Relaxed structures: BiSb3Se6

In BiSb3Se6, every Sb atom was replaced by Sc, Ga, Y or In. Each began in the structure of BiSb3Se6, and the atoms and the lattice relaxed within its symmetry.

BiSb3Se6 (Pm), relaxed in r2SCAN+D3(BJ)+SOC (our DFT code):
{"group": "Pm", "cell": {"a": 7.057, "b": 4.052, "c": 9.947, "beta": 103.59}, "sites": [["Bi", "1b", 0.8929, 0.5, 0.1889], ["Sb", "1a", 0.4055, 0, 0.2043], ["Sb", "1a", 0.6114, 0, 0.8144], ["Sb", "1b", 0.0982, 0.5, 0.7927], ["Se", "1a", 0.2108, 0, 0.641], ["Se", "1a", 0.7713, 0, 0.3588], ["Se", "1a", 0.9943, 0, 0.9928], ["Se", "1b", 0.2965, 0.5, 0.3587], ["Se", "1b", 0.4998, 0.5, 0.999], ["Se", "1b", 0.7192, 0.5, 0.6494]]}

BiSb3Se6 (Pm), relaxed in HSE06+D3(BJ) (our DFT code):
{"group": "Pm", "cell": {"a": 6.948, "b": 3.996, "c": 9.652, "beta": 103.88}, "sites": [["Bi", "1b", 0.8953, 0.5, 0.1931], ["Sb", "1a", 0.4057, 0, 0.2058], ["Sb", "1a", 0.6074, 0, 0.8091], ["Sb", "1b", 0.0972, 0.5, 0.7912], ["Se", "1a", 0.2096, 0, 0.6342], ["Se", "1a", 0.7767, 0, 0.3663], ["Se", "1a", 0.9967, 0, 0.9941], ["Se", "1b", 0.2978, 0.5, 0.3656], ["Se", "1b", 0.4986, 0.5, 0.9991], ["Se", "1b", 0.7149, 0.5, 0.6415]]}

BiSc3Se6 (Pm), relaxed in rVV10 (our DFT code):
{"group": "Pm", "cell": {"a": 6.925, "b": 3.956, "c": 9.802, "beta": 104.05}, "sites": [["Bi", "1b", 0.9044, 0.5, 0.2132], ["Sc", "1a", 0.3849, 0, 0.1719], ["Sc", "1a", 0.6014, 0, 0.8062], ["Sc", "1b", 0.1025, 0.5, 0.8032], ["Se", "1a", 0.008, 0, 0.9849], ["Se", "1a", 0.2257, 0, 0.6637], ["Se", "1a", 0.7534, 0, 0.36], ["Se", "1b", 0.3104, 0.5, 0.3378], ["Se", "1b", 0.4894, 0.5, 0.9911], ["Se", "1b", 0.72, 0.5, 0.6678]]}

BiSc3Se6 (Pm), relaxed in HSE06+D3(BJ) (our DFT code):
{"group": "Pm", "cell": {"a": 6.74, "b": 3.851, "c": 9.503, "beta": 104.12}, "sites": [["Bi", "1b", 0.9057, 0.5, 0.2138], ["Sc", "1a", 0.3862, 0, 0.1735], ["Sc", "1a", 0.6018, 0, 0.8063], ["Sc", "1b", 0.1018, 0.5, 0.8021], ["Se", "1a", 0.0065, 0, 0.9856], ["Se", "1a", 0.2243, 0, 0.659], ["Se", "1a", 0.7568, 0, 0.3622], ["Se", "1b", 0.3095, 0.5, 0.3424], ["Se", "1b", 0.4897, 0.5, 0.9919], ["Se", "1b", 0.7176, 0.5, 0.6631]]}

BiSc3Se6 (Pm), relaxed in LDA (CP2K):
{"group": "Pm", "cell": {"a": 6.719, "b": 3.84, "c": 9.55, "beta": 103.97}, "sites": [["Bi", "1b", 0.9047, 0.5, 0.2137], ["Sc", "1a", 0.384, 0, 0.1688], ["Sc", "1a", 0.6025, 0, 0.8077], ["Sc", "1b", 0.1031, 0.5, 0.8048], ["Se", "1a", 0.0051, 0, 0.9853], ["Se", "1a", 0.2255, 0, 0.663], ["Se", "1a", 0.7514, 0, 0.3619], ["Se", "1b", 0.3126, 0.5, 0.3387], ["Se", "1b", 0.4913, 0.5, 0.9907], ["Se", "1b", 0.7199, 0.5, 0.6654]]}

BiGa3Se6 (Pm), relaxed in rVV10 (our DFT code):
{"group": "Pm", "cell": {"a": 6.952, "b": 3.98, "c": 10.032, "beta": 104.75}, "sites": [["Bi", "1b", 0.6414, 0.5, 0.841], ["Ga", "1a", 0.1461, 0, 0.7425], ["Ga", "1a", 0.937, 0, 0.2454], ["Ga", "1b", 0.4247, 0.5, 0.2176], ["Se", "1a", 0.426, 0, 0.6406], ["Se", "1a", 0.6298, 0, 0.3365], ["Se", "1a", 0.9053, 0, 0.0048], ["Se", "1b", 0.1504, 0.5, 0.3499], ["Se", "1b", 0.3099, 0.5, 0.9677], ["Se", "1b", 0.9293, 0.5, 0.6541]]}

BiGa3Se6 (Pm), relaxed in HSE06+D3(BJ) (our DFT code):
{"group": "Pm", "cell": {"a": 6.787, "b": 3.858, "c": 9.555, "beta": 102.81}, "sites": [["Bi", "1b", 0.6286, 0.5, 0.8069], ["Ga", "1a", 0.1341, 0, 0.7937], ["Ga", "1a", 0.9529, 0, 0.2341], ["Ga", "1b", 0.4405, 0.5, 0.2243], ["Se", "1a", 0.3866, 0, 0.641], ["Se", "1a", 0.645, 0, 0.3347], ["Se", "1a", 0.8883, 0, 0.9856], ["Se", "1b", 0.153, 0.5, 0.3462], ["Se", "1b", 0.3253, 0.5, 0.9743], ["Se", "1b", 0.9457, 0.5, 0.6592]]}

BiY3Se6 (Pm), relaxed in rVV10 (our DFT code):
{"group": "Pm", "cell": {"a": 7.237, "b": 4.159, "c": 9.991, "beta": 104.08}, "sites": [["Bi", "1b", 0.9071, 0.5, 0.2146], ["Se", "1a", 0.005, 0, 0.9901], ["Se", "1a", 0.2241, 0, 0.6573], ["Se", "1a", 0.7708, 0, 0.3575], ["Se", "1b", 0.2946, 0.5, 0.345], ["Se", "1b", 0.4918, 0.5, 0.995], ["Se", "1b", 0.717, 0.5, 0.6579], ["Y", "1a", 0.3866, 0, 0.1796], ["Y", "1a", 0.6026, 0, 0.8037], ["Y", "1b", 0.1003, 0.5, 0.7992]]}

BiY3Se6 (Pm), relaxed in HSE06+D3(BJ) (our DFT code):
{"group": "Pm", "cell": {"a": 7.071, "b": 4.06, "c": 9.699, "beta": 104.22}, "sites": [["Bi", "1b", 0.9078, 0.5, 0.2137], ["Se", "1a", 0.0044, 0, 0.9915], ["Se", "1a", 0.2228, 0, 0.654], ["Se", "1a", 0.7754, 0, 0.3582], ["Se", "1b", 0.2919, 0.5, 0.3482], ["Se", "1b", 0.4924, 0.5, 0.9961], ["Se", "1b", 0.7151, 0.5, 0.6542], ["Y", "1a", 0.3882, 0, 0.1817], ["Y", "1a", 0.6024, 0, 0.8036], ["Y", "1b", 0.0996, 0.5, 0.7987]]}

BiY3Se6 (Pm), relaxed in LDA (CP2K):
{"group": "Pm", "cell": {"a": 7.014, "b": 4.03, "c": 9.739, "beta": 103.91}, "sites": [["Bi", "1b", 0.9062, 0.5, 0.214], ["Se", "1a", 0.003, 0, 0.9907], ["Se", "1a", 0.2238, 0, 0.6564], ["Se", "1a", 0.7689, 0, 0.3596], ["Se", "1b", 0.296, 0.5, 0.3459], ["Se", "1b", 0.4939, 0.5, 0.9946], ["Se", "1b", 0.7177, 0.5, 0.6557], ["Y", "1a", 0.3857, 0, 0.1769], ["Y", "1a", 0.6033, 0, 0.8047], ["Y", "1b", 0.1014, 0.5, 0.8015]]}

BiIn3Se6 (Pm), relaxed in rVV10 (our DFT code):
{"group": "Pm", "cell": {"a": 7.11, "b": 4.105, "c": 9.92, "beta": 105.86}, "sites": [["Bi", "1b", 0.9017, 0.5, 0.1968], ["In", "1a", 0.4208, 0, 0.2068], ["In", "1a", 0.6109, 0, 0.7794], ["In", "1b", 0.1021, 0.5, 0.803], ["Se", "1a", 0.2253, 0, 0.6637], ["Se", "1a", 0.8011, 0, 0.3668], ["Se", "1a", 0.9658, 0, 0.9784], ["Se", "1b", 0.2953, 0.5, 0.3514], ["Se", "1b", 0.4571, 0.5, 0.0128], ["Se", "1b", 0.72, 0.5, 0.641]]}

BiIn3Se6 (Pm), relaxed in LDA (VASP):
{"group": "Pm", "cell": {"a": 6.866, "b": 3.974, "c": 9.421, "beta": 104.7}, "sites": [["Bi", "1b", 0.9004, 0.5, 0.1978], ["In", "1a", 0.406, 0, 0.2004], ["In", "1a", 0.6049, 0, 0.7974], ["In", "1b", 0.099, 0.5, 0.7943], ["Se", "1a", 0.2222, 0, 0.6513], ["Se", "1a", 0.7871, 0, 0.3699], ["Se", "1a", 0.9967, 0, 0.9851], ["Se", "1b", 0.2967, 0.5, 0.3552], ["Se", "1b", 0.4733, 0.5, 0.9995], ["Se", "1b", 0.7138, 0.5, 0.6491]]}

BiIn3Se6 (Pm), relaxed in r2SCAN+D3(BJ)+SOC (our DFT code):
{"group": "Pm", "cell": {"a": 6.954, "b": 4.004, "c": 10.039, "beta": 105.37}, "sites": [["Bi", "1b", 0.9012, 0.5, 0.1953], ["In", "1a", 0.418, 0, 0.1989], ["In", "1a", 0.6138, 0, 0.7787], ["In", "1b", 0.1034, 0.5, 0.813], ["Se", "1a", 0.2298, 0, 0.6778], ["Se", "1a", 0.7955, 0, 0.3582], ["Se", "1a", 0.9623, 0, 0.9749], ["Se", "1b", 0.2936, 0.5, 0.3413], ["Se", "1b", 0.4558, 0.5, 0.0147], ["Se", "1b", 0.7266, 0.5, 0.6473]]}

BiIn3Se6 (Pm), relaxed in HSE06+D3(BJ) (our DFT code):
{"group": "Pm", "cell": {"a": 6.857, "b": 3.966, "c": 9.589, "beta": 104.98}, "sites": [["Bi", "1b", 0.9003, 0.5, 0.1968], ["In", "1a", 0.4151, 0, 0.2016], ["In", "1a", 0.61, 0, 0.7897], ["In", "1b", 0.1003, 0.5, 0.8006], ["Se", "1a", 0.2266, 0, 0.662], ["Se", "1a", 0.794, 0, 0.3659], ["Se", "1a", 0.9789, 0, 0.9809], ["Se", "1b", 0.2937, 0.5, 0.3485], ["Se", "1b", 0.4629, 0.5, 0.0065], ["Se", "1b", 0.7182, 0.5, 0.6475]]}

BiIn3Se6 (Pm), held on the lattice of BiSb3Se6, relaxed in r2SCAN+D3(BJ) (our DFT code):
{"group": "Pm", "cell": {"a": 7.058, "b": 4.048, "c": 9.993, "beta": 103.56}, "sites": [["Bi", "1b", 0.8916, 0.5, 0.1909], ["In", "1a", 0.4117, 0, 0.2001], ["In", "1a", 0.6234, 0, 0.7799], ["In", "1b", 0.1126, 0.5, 0.8148], ["Se", "1a", 0.2453, 0, 0.6823], ["Se", "1a", 0.7806, 0, 0.3524], ["Se", "1a", 0.962, 0, 0.9751], ["Se", "1b", 0.2749, 0.5, 0.3368], ["Se", "1b", 0.4552, 0.5, 0.0156], ["Se", "1b", 0.7425, 0.5, 0.652]]}

BiIn3Se6 (Pm), held on the lattice of BiSb3Se6, relaxed in rVV10 (our DFT code):
{"group": "Pm", "cell": {"a": 7.207, "b": 4.151, "c": 9.893, "beta": 103.97}, "sites": [["Bi", "1b", 0.8964, 0.5, 0.1954], ["In", "1a", 0.4171, 0, 0.207], ["In", "1a", 0.618, 0, 0.7777], ["In", "1b", 0.1089, 0.5, 0.8065], ["Se", "1a", 0.2381, 0, 0.669], ["Se", "1a", 0.7885, 0, 0.3629], ["Se", "1a", 0.9624, 0, 0.9759], ["Se", "1b", 0.281, 0.5, 0.3481], ["Se", "1b", 0.4566, 0.5, 0.0143], ["Se", "1b", 0.7331, 0.5, 0.6433]]}

BiIn3Se6 (Pm), held on the lattice of BiSb3Se6, relaxed in HSE06+D3(BJ) (our DFT code):
{"group": "Pm", "cell": {"a": 6.953, "b": 3.995, "c": 9.66, "beta": 103.89}, "sites": [["Bi", "1b", 0.8963, 0.5, 0.1944], ["In", "1a", 0.4154, 0, 0.2021], ["In", "1a", 0.6155, 0, 0.7861], ["In", "1b", 0.1051, 0.5, 0.8057], ["Se", "1a", 0.236, 0, 0.6698], ["Se", "1a", 0.7874, 0, 0.3615], ["Se", "1a", 0.9714, 0, 0.978], ["Se", "1b", 0.2833, 0.5, 0.3436], ["Se", "1b", 0.4605, 0.5, 0.0099], ["Se", "1b", 0.7292, 0.5, 0.649]]}

BiIn3Se6 (Pm), held on the lattice of BiSb3Se6, relaxed in LDA (CP2K):
{"group": "Pm", "cell": {"a": 6.998, "b": 4.034, "c": 9.518, "beta": 104.12}, "sites": [["Bi", "1b", 0.8978, 0.5, 0.1955], ["In", "1a", 0.4124, 0, 0.2003], ["In", "1a", 0.6118, 0, 0.7927], ["In", "1b", 0.1018, 0.5, 0.801], ["Se", "1a", 0.2312, 0, 0.6631], ["Se", "1a", 0.786, 0, 0.3649], ["Se", "1a", 0.9818, 0, 0.9813], ["Se", "1b", 0.2877, 0.5, 0.3467], ["Se", "1b", 0.4671, 0.5, 0.0047], ["Se", "1b", 0.7223, 0.5, 0.6497]]}
